Relaxed structures: Pb2SnI6

In Pb2SnI6, one Pb atom in 8 (site 2 of 2) was replaced by Al or Bi. All runs used one cell of 36 atoms, in which the atoms and the lattice relaxed.

Pb2SnI6 (P3m1), relaxed in PBE+D3(BJ) (VASP):
{"group": "P3m1", "cell": {"a": 4.525, "c": 20.992}, "sites": [["I", "1a", 0, 0, 0.0916], ["I", "1a", 0, 0, 0.757], ["I", "1b", "1/3", "2/3", 0.4209], ["I", "1c", "2/3", "1/3", 0.2456], ["I", "1c", "2/3", "1/3", 0.5751], ["I", "1c", "2/3", "1/3", 0.9097], ["Pb", "1b", "1/3", "2/3", 0.0007], ["Pb", "1b", "1/3", "2/3", 0.6661], ["Sn", "1a", 0, 0, 0.3333]]}

Al substituting for Pb (site 2 of 2) in Pb2SnI6 (P3m1), 1 in 8, spin-polarized, relaxed in PBE+D3(BJ) (VASP):
{"group": "P3m1", "cell": {"a": 8.988, "c": 20.917}, "sites": [["Al", "1a", 0, 0, 0.9993], ["I", "1a", 0, 0, 0.5804], ["I", "1b", "1/3", "2/3", 0.2377], ["I", "1b", "1/3", "2/3", 0.908], ["I", "1c", "2/3", "1/3", 0.0911], ["I", "1c", "2/3", "1/3", 0.4231], ["I", "1c", "2/3", "1/3", 0.7592], ["I", "3d", 0.153, 0.3059, 0.0843], ["I", "3d", 0.167, 0.3341, 0.7563], ["I", "3d", 0.1674, 0.3348, 0.4249], ["I", "3d", 0.3059, 0.1529, 0.9144], ["I", "3d", 0.3318, 0.1659, 0.2411], ["I", "3d", 0.5006, 0.0012, 0.5792], ["Pb", "1a", 0, 0, 0.3339], ["Pb", "3d", 0.0015, 0.5007, 0.3318], ["Pb", "3d", 0.5001, 0.0001, 0.9994], ["Sn", "1b", "1/3", "2/3", 0.6672], ["Sn", "3d", 0.3345, 0.1672, 0.6686]]}

Bi substituting for Pb (site 2 of 2) in Pb2SnI6 (P3m1), 1 in 8, spin-polarized, relaxed in PBE+D3(BJ) (VASP):
{"group": "P3m1", "cell": {"a": 9.114, "c": 20.765}, "sites": [["Bi", "1a", 0, 0, 0.9996], ["I", "1a", 0, 0, 0.5799], ["I", "1b", "1/3", "2/3", 0.2413], ["I", "1b", "1/3", "2/3", 0.9086], ["I", "1c", "2/3", "1/3", 0.0901], ["I", "1c", "2/3", "1/3", 0.4239], ["I", "1c", "2/3", "1/3", 0.756], ["I", "3d", 0.1649, 0.3298, 0.0883], ["I", "3d", 0.1666, 0.3332, 0.7546], ["I", "3d", 0.1669, 0.3337, 0.4246], ["I", "3d", 0.3289, 0.1644, 0.9105], ["I", "3d", 0.3329, 0.1664, 0.2426], ["I", "3d", 0.5001, 0.0001, 0.5795], ["Pb", "1a", 0, 0, 0.334], ["Pb", "3d", 0.0007, 0.5003, 0.3335], ["Pb", "3d", 0.5, 0.0001, 0.9992], ["Sn", "1b", "1/3", "2/3", 0.6669], ["Sn", "3d", 0.3338, 0.1669, 0.6671]]}
